Sr3Sb2O8 (R-3m)

This crystal was modelled from Sr3V2O8 (R-3m) by replacing V by Sb.

How was it computed?
The geometry is from r2SCAN (our DFT code, 500 eV cutoff) under symmetry constraints. Values from the hybrid HSE06 (VASP), PBEsol (our DFT code) and the hybrid HISS+SOC (our DFT code) follow a separate relaxation.

Computing times, on virtual CPUs of a shared AMD EPYC server
Method | k-points | One run
r2SCAN (our DFT code) | 6×6×6 | 57 s on 1 CPU
PBEsol (our DFT code) | 6×6×6 | 28 s on 1 CPU
HISS+SOC (our DFT code) | 3×3×3 | 1.7 min on 4 CPUs
HSE06 (VASP) | 3×3×3 | not given
One run is the wall time to compute the 13-atom cell from scratch, at fixed geometry with those k-points, plus any analysis of its bands, orbitals and charges, which differs between methods. Semilocal runs correct the energies, forces and stresses of HISS+SOC (our DFT code) and HSE06 (VASP) for a coarse k-mesh, and a single run's time leaves them out.

A machine-learned potential finds that this structure, once disturbed, distorts and gains at least 15 meV per atom. HISS is a doubly range-separated hybrid on PBE, with exact exchange only at middle range. The HSE06 k-mesh is coarse, which can put its gap about 0.05 eV off.

Where are the atoms?
{"space_group": "R-3m (No. 166, hexagonal axes)", "abc_angstrom": [5.928, 5.928, 20.207], "angles": [90, 90, 120], "sites": [["O", "6c", 0, 0, 0.3127], ["O", "18h", 0.1603, 0.3206, 0.1013], ["Sb", "6c", 0, 0, 0.4047], ["Sr", "3a", 0, 0, 0], ["Sr", "6c", 0, 0, 0.1962]]}

Sb has 4 O at 1.86 to 1.88 Å.

What does the calculation predict?
Property | r2SCAN | HSE06 | PBEsol | HISS+SOC
Band gap (eV) | 3.44 | 4.48 | 2.65 | 5.69
Formation energy (eV/atom) | −2.314 | −2.169 | −2.153 | n/a
Volume per atom (Å³) | 15.77 | 15.97 | 15.58 | 15.59
Harmonic-mean electron mass (m_e) | 0.405 | 0.396 | 0.365 | 0.421
Mean electronic permittivity | 3.36 | n/a | 3.72 | n/a
Highest TO phonon at Γ (cm⁻¹) | 815 | n/a | 793 | 867

In r2SCAN the gap is direct; the valence edge is mainly O p; the conduction edge is mainly O p, Sb s and O s. Local-orbital vdW-DF2 in the program SIESTA disagrees on the volume per atom, giving 17.25 Å³.

What is known of its stability?
At 0 K, r2SCAN finds it unstable, with imaginary vibration at the zone centre (down to 107i cm⁻¹).